Relaxed structures: CaSn2

In CaSn2, a fraction x of the Ca atoms was replaced by Eu. Every composition used one cell of 12 atoms with 4 of these sites, and the atoms and the lattice relaxed.

CaSn2 (P-3m1), relaxed in SOGGA (VASP):
{"group": "P-3m1", "cell": {"a": 4.466, "c": 5.039}, "sites": [["Ca", "1a", 0, 0, 0], ["Sn", "2d", "1/3", "2/3", 0.373]]}

Ca3EuSn8 (P-3m1), spin-polarized, relaxed in r2SCAN (our DFT code):
{"group": "P-3m1", "cell": {"a": 9.022, "c": 5.222}, "sites": [["Ca", "3e", 0, 0.5, 0], ["Eu", "1a", 0, 0, 0], ["Sn", "2d", "1/3", "2/3", 0.6342], ["Sn", "6i", 0.1686, 0.3371, 0.3821]]}

Ca3EuSn8 (P-3m1), spin-polarized, relaxed in HISS (our DFT code):
{"group": "P-3m1", "cell": {"a": 8.947, "c": 5.355}, "sites": [["Ca", "3e", 0, 0.5, 0], ["Eu", "1a", 0, 0, 0], ["Sn", "2d", "1/3", "2/3", 0.6318], ["Sn", "6i", 0.1689, 0.3379, 0.3881]]}

CaEuSn4 (P2/m), spin-polarized, relaxed in PBEsol (our DFT code):
{"group": "P2/m", "cell": {"a": 4.97, "b": 4.537, "c": 7.838, "beta": 90.14}, "sites": [["Ca", "1f", 0, 0.5, 0.5], ["Eu", "1a", 0, 0, 0], ["Sn", "2m", 0.3684, 0, 0.6639], ["Sn", "2n", 0.3812, 0.5, 0.1692]]}

CaEuSn4 (P2/m), spin-polarized, relaxed in r2SCAN (our DFT code):
{"group": "P2/m", "cell": {"a": 5.211, "b": 4.538, "c": 7.851, "beta": 90.08}, "sites": [["Ca", "1f", 0, 0.5, 0.5], ["Eu", "1a", 0, 0, 0], ["Sn", "2m", 0.371, 0, 0.6627], ["Sn", "2n", 0.3878, 0.5, 0.1703]]}

CaEuSn4 (P2/m), spin-polarized, relaxed in HSE06 (our DFT code):
{"group": "P2/m", "cell": {"a": 5.292, "b": 4.524, "c": 7.844, "beta": 90.01}, "sites": [["Ca", "1f", 0, 0.5, 0.5], ["Eu", "1a", 0, 0, 0], ["Sn", "2m", 0.3718, 0, 0.3385], ["Sn", "2n", 0.3931, 0.5, 0.8287]]}

CaEuSn4 (P2/m), spin-polarized, relaxed in HISS (our DFT code) (doubtful: it relaxed to a cell whose proportions differ from the given one's by over 8%):
{"group": "P2/m", "cell": {"a": 5.363, "b": 4.496, "c": 7.787, "beta": 90.03}, "sites": [["Ca", "1f", 0, 0.5, 0.5], ["Eu", "1a", 0, 0, 0], ["Sn", "2m", 0.375, 0, 0.662], ["Sn", "2n", 0.3946, 0.5, 0.171]]}

CaEu3Sn8 (P-3m1), spin-polarized, relaxed in PBEsol (our DFT code):
{"group": "P-3m1", "cell": {"a": 9.129, "c": 4.89}, "sites": [["Ca", "1a", 0, 0, 0], ["Eu", "3e", 0, 0.5, 0], ["Sn", "2d", "1/3", "2/3", 0.6155], ["Sn", "6i", 0.1655, 0.331, 0.3728]]}

CaEu3Sn8 (P-3m1), spin-polarized, relaxed in r2SCAN (our DFT code):
{"group": "P-3m1", "cell": {"a": 9.117, "c": 5.195}, "sites": [["Ca", "1a", 0, 0, 0], ["Eu", "3e", 0, 0.5, 0], ["Sn", "2d", "1/3", "2/3", 0.6073], ["Sn", "6i", 0.1649, 0.3298, 0.3767]]}

CaEu3Sn8 (P-3m1), spin-polarized, relaxed in HISS (our DFT code) (doubtful: it relaxed to a cell whose proportions differ from the given one's by over 8%):
{"group": "P-3m1", "cell": {"a": 9.04, "c": 5.368}, "sites": [["Ca", "1a", 0, 0, 0], ["Eu", "3e", 0, 0.5, 0], ["Sn", "2d", "1/3", "2/3", 0.5987], ["Sn", "6i", 0.1644, 0.3288, 0.3814]]}

EuSn2 (P-3m1), spin-polarized, relaxed in PBEsol (our DFT code):
{"group": "P-3m1", "cell": {"a": 4.599, "c": 4.8}, "sites": [["Eu", "1a", 0, 0, 0], ["Sn", "2d", "1/3", "2/3", 0.3765]]}

EuSn2 (P-3m1), spin-polarized, relaxed in r2SCAN (our DFT code) (doubtful: it relaxed to a cell whose proportions differ from the given one's by over 8%):
{"group": "P-3m1", "cell": {"a": 4.585, "c": 5.169}, "sites": [["Eu", "1a", 0, 0, 0], ["Sn", "2d", "1/3", "2/3", 0.3819]]}

EuSn2 (P-3m1), spin-polarized, relaxed in HSE06 (our DFT code) (doubtful: it relaxed to a cell whose proportions differ from the given one's by over 8%):
{"group": "P-3m1", "cell": {"a": 4.575, "c": 5.308}, "sites": [["Eu", "1a", 0, 0, 0], ["Sn", "2d", "1/3", "2/3", 0.6139]]}

EuSn2 (P-3m1), spin-polarized, relaxed in HISS (our DFT code) (doubtful: it relaxed to a cell whose proportions differ from the given one's by over 8%):
{"group": "P-3m1", "cell": {"a": 4.544, "c": 5.369}, "sites": [["Eu", "1a", 0, 0, 0], ["Sn", "2d", "1/3", "2/3", 0.3881]]}
